Relaxed structures: In3GaTe2Se2

Shear strain was applied to In3GaTe2Se2 between [1-100] and [11-20]. The strain is the decrease of the right angle between them, in hundredths of a radian. Indices refer to the conventional cell of the ordered crystal (R3m). Only the atoms relaxed in the strained cells.

In3GaTe2Se2 (R3m), relaxed in r2SCAN+rVV10 (our DFT code):
{"group": "R3m", "cell": {"a": 4.106, "c": 51.231}, "sites": [["Ga", "3a", 0, 0, 0.0553], ["In", "3a", 0, 0, 0.0041], ["In", "3a", 0, 0, 0.5005], ["In", "3a", 0, 0, 0.5545], ["Se", "3a", 0, 0, 0.3137], ["Se", "3a", 0, 0, 0.4082], ["Te", "3a", 0, 0, 0.8047], ["Te", "3a", 0, 0, 0.9168]]}

In3GaTe2Se2 (R3m), relaxed in HSE06+D3(BJ) (our DFT code):
{"group": "R3m", "cell": {"a": 4.057, "c": 49.801}, "sites": [["Ga", "3a", 0, 0, 0.9442], ["In", "3a", 0, 0, 0.445], ["In", "3a", 0, 0, 0.5], ["In", "3a", 0, 0, 0.9965], ["Se", "3a", 0, 0, 0.5905], ["Se", "3a", 0, 0, 0.6876], ["Te", "3a", 0, 0, 0.0818], ["Te", "3a", 0, 0, 0.1966]]}

In3GaTe2Se2 (R3m), relaxed in LDA (CP2K):
{"group": "R3m", "cell": {"a": 4.077, "c": 49.826}, "sites": [["Ga", "3a", 0, 0, 0.0559], ["In", "3a", 0, 0, 0.0038], ["In", "3a", 0, 0, 0.4999], ["In", "3a", 0, 0, 0.5547], ["Se", "3a", 0, 0, 0.3127], ["Se", "3a", 0, 0, 0.4095], ["Te", "3a", 0, 0, 0.8034], ["Te", "3a", 0, 0, 0.9178]]}

In3GaTe2Se2 (R3m), +0.75% shear strain between [1-100] and [11-20], relaxed in r2SCAN+D3(BJ) (our DFT code):
8
Lattice="3.5662 2.0679 0 0.0154 4.109 0 1.1785 -2.0501 17.1104" pbc="T T T"
In 3.567 2.068 0.209
Ga 3.567 2.07 2.832
Se 2.389 4.122 3.831
Te 1.193 2.061 7.097
In 2.387 4.112 8.583
In 2.372 0.001 11.35
Te 1.193 2.058 12.834
Se 3.567 2.074 16.112

In3GaTe2Se2 (R3m), +0.75% shear strain between [1-100] and [11-20], relaxed in rVV10 (our DFT code):
8
Lattice="3.6539 2.1187 0 0.0158 4.2101 0 1.2075 -2.1005 16.915" pbc="T T T"
In 3.654 2.117 0.168
Ga 3.654 2.118 2.847
Se 2.446 4.22 3.867
Te 1.223 2.115 6.939
In 2.446 4.217 8.44
In 2.431 0.003 11.259
Te 1.223 2.111 12.756
Se 3.654 2.123 15.855

In3GaTe2Se2 (R3m), +0.75% shear strain between [1-100] and [11-20], relaxed in r2SCAN+rVV10 (our DFT code):
8
Lattice="3.5633 2.0662 0 0.0154 4.1057 0 1.1775 -2.0484 17.0781" pbc="T T T"
In 3.564 2.065 0.208
Ga 3.564 2.066 2.831
Se 2.386 4.116 3.834
Te 1.193 2.062 7.073
In 2.37 0.006 8.563
In 2.37 0.002 11.33
Te 1.193 2.058 12.818
Se 3.563 2.071 16.073

In3GaTe2Se2 (R3m), +0.75% shear strain between [1-100] and [11-20], relaxed in HSE06+D3(BJ) (our DFT code):
8
Lattice="3.5209 2.0416 0 0.0152 4.0568 0 1.1635 -2.024 16.6001" pbc="T T T"
In 3.52 2.038 0.173
Ga 3.521 2.04 2.78
Se 2.357 4.066 3.792
Te 1.179 2.039 6.81
In 2.357 4.063 8.299
In 2.343 0.005 11.039
Te 1.179 2.036 12.524
Se 3.52 2.045 15.557

In3GaTe2Se2 (R3m), +0.75% shear strain between [1-100] and [11-20], relaxed in LDA (CP2K):
8
Lattice="3.5383 2.0517 0 0.0153 4.0769 0 1.1692 -2.034 16.608" pbc="T T T"
In 3.538 2.048 0.191
Ga 3.538 2.049 2.787
Se 2.369 4.085 3.794
Te 1.185 2.049 6.813
In 2.369 4.084 8.297
In 2.355 0.005 11.031
Te 1.185 2.046 12.511
Se 3.538 2.054 15.581

In3GaTe2Se2 (R3m), +1.5% shear strain between [1-100] and [11-20], relaxed in r2SCAN+D3(BJ) (our DFT code):
8
Lattice="3.5739 2.0812 0 0.0308 4.109 0 1.1708 -2.0456 17.1104" pbc="T T T"
In 3.575 2.073 0.21
Ga 3.576 2.077 2.832
Se 2.405 4.125 3.831
Te 1.2 2.076 7.097
In 2.371 0.015 8.583
In 2.371 0.01 11.349
Te 1.2 2.071 12.833
Se 3.575 2.086 16.112

In3GaTe2Se2 (R3m), +1.5% shear strain between [1-100] and [11-20], relaxed in rVV10 (our DFT code):
8
Lattice="3.6618 2.1324 0 0.0316 4.2101 0 1.1996 -2.0959 16.915" pbc="T T T"
In 3.662 2.128 0.168
Ga 3.662 2.131 2.847
Se 2.462 4.229 3.867
Te 1.231 2.125 6.939
In 2.462 4.223 8.44
In 2.431 0.006 11.26
Te 1.231 2.117 12.756
Se 3.662 2.141 15.855

In3GaTe2Se2 (R3m), +1.5% shear strain between [1-100] and [11-20], relaxed in r2SCAN+rVV10 (our DFT code):
8
Lattice="3.571 2.0795 0 0.0308 4.1057 0 1.1698 -2.0439 17.0781" pbc="T T T"
In 3.572 2.074 0.208
Ga 3.572 2.078 2.831
Se 2.402 4.124 3.835
Te 1.2 2.072 7.073
In 2.401 4.119 8.563
In 2.37 0.007 11.33
Te 1.2 2.066 12.818
Se 3.571 2.087 16.073

In3GaTe2Se2 (R3m), +1.5% shear strain between [1-100] and [11-20], relaxed in HSE06+D3(BJ) (our DFT code):
8
Lattice="3.5285 2.0547 0 0.0304 4.0568 0 1.1559 -2.0196 16.6001" pbc="T T T"
In 3.528 2.052 0.173
Ga 3.529 2.053 2.781
Se 2.372 4.077 3.792
Te 1.186 2.048 6.81
In 2.373 4.069 8.299
In 2.343 0.003 11.039
Te 1.186 2.037 12.524
Se 3.528 2.066 15.557

In3GaTe2Se2 (R3m), +1.5% shear strain between [1-100] and [11-20], relaxed in LDA (CP2K):
8
Lattice="3.5459 2.0649 0 0.0306 4.0769 0 1.1616 -2.0296 16.608" pbc="T T T"
In 3.546 2.062 0.19
Ga 3.546 2.064 2.787
Se 2.384 4.098 3.794
Te 1.192 2.057 6.813
In 2.385 4.088 8.296
In 2.354 0.004 11.031
Te 1.193 2.049 12.511
Se 3.546 2.075 15.581

In3GaTe2Se2 (R3m), +2.25% shear strain between [1-100] and [11-20], relaxed in r2SCAN+D3(BJ) (our DFT code):
8
Lattice="3.5816 2.0945 0 0.0462 4.109 0 1.1631 -2.0412 17.1104" pbc="T T T"
In 3.579 2.092 0.209
Ga 3.579 2.099 2.832
Se 2.416 4.144 3.832
Te 1.211 2.077 7.097
In 2.421 4.121 8.583
In 2.376 0.005 11.35
Te 1.213 2.068 12.834
Se 3.579 2.112 16.112

In3GaTe2Se2 (R3m), +2.25% shear strain between [1-100] and [11-20], relaxed in rVV10 (our DFT code):
8
Lattice="3.6697 2.1461 0 0.0474 4.2101 0 1.1917 -2.0914 16.915" pbc="T T T"
In 3.67 2.14 0.168
Ga 3.671 2.144 2.847
Se 2.478 4.239 3.867
Te 1.238 2.135 6.939
In 2.478 4.23 8.439
In 2.431 0.009 11.259
Te 1.239 2.122 12.756
Se 3.67 2.16 15.855

In3GaTe2Se2 (R3m), +2.25% shear strain between [1-100] and [11-20], relaxed in r2SCAN+rVV10 (our DFT code):
8
Lattice="3.5787 2.0928 0 0.0462 4.1057 0 1.1621 -2.0395 17.0781" pbc="T T T"
In 3.578 2.087 0.208
Ga 3.579 2.093 2.831
Se 2.416 4.137 3.834
Te 1.209 2.079 7.073
In 2.417 4.122 8.563
In 2.371 0.007 11.33
Te 1.209 2.069 12.818
Se 3.578 2.108 16.073

In3GaTe2Se2 (R3m), +2.25% shear strain between [1-100] and [11-20], relaxed in HSE06+D3(BJ) (our DFT code):
8
Lattice="3.5361 2.0679 0 0.0456 4.0568 0 1.1483 -2.0152 16.6001" pbc="T T T"
In 3.538 2.06 0.172
Ga 3.539 2.063 2.78
Se 2.389 4.084 3.792
Te 1.192 2.06 6.811
In 2.386 4.077 8.3
In 2.341 0.008 11.039
Te 1.192 2.045 12.524
Se 3.537 2.08 15.556

In3GaTe2Se2 (R3m), +2.25% shear strain between [1-100] and [11-20], relaxed in LDA (CP2K):
8
Lattice="3.5536 2.0781 0 0.0459 4.0769 0 1.154 -2.0252 16.608" pbc="T T T"
In 3.556 2.069 0.191
Ga 3.557 2.071 2.787
Se 2.402 4.103 3.794
Te 1.197 2.071 6.813
In 2.397 4.099 8.296
In 2.351 0.012 11.03
Te 1.197 2.058 12.51
Se 3.555 2.088 15.581
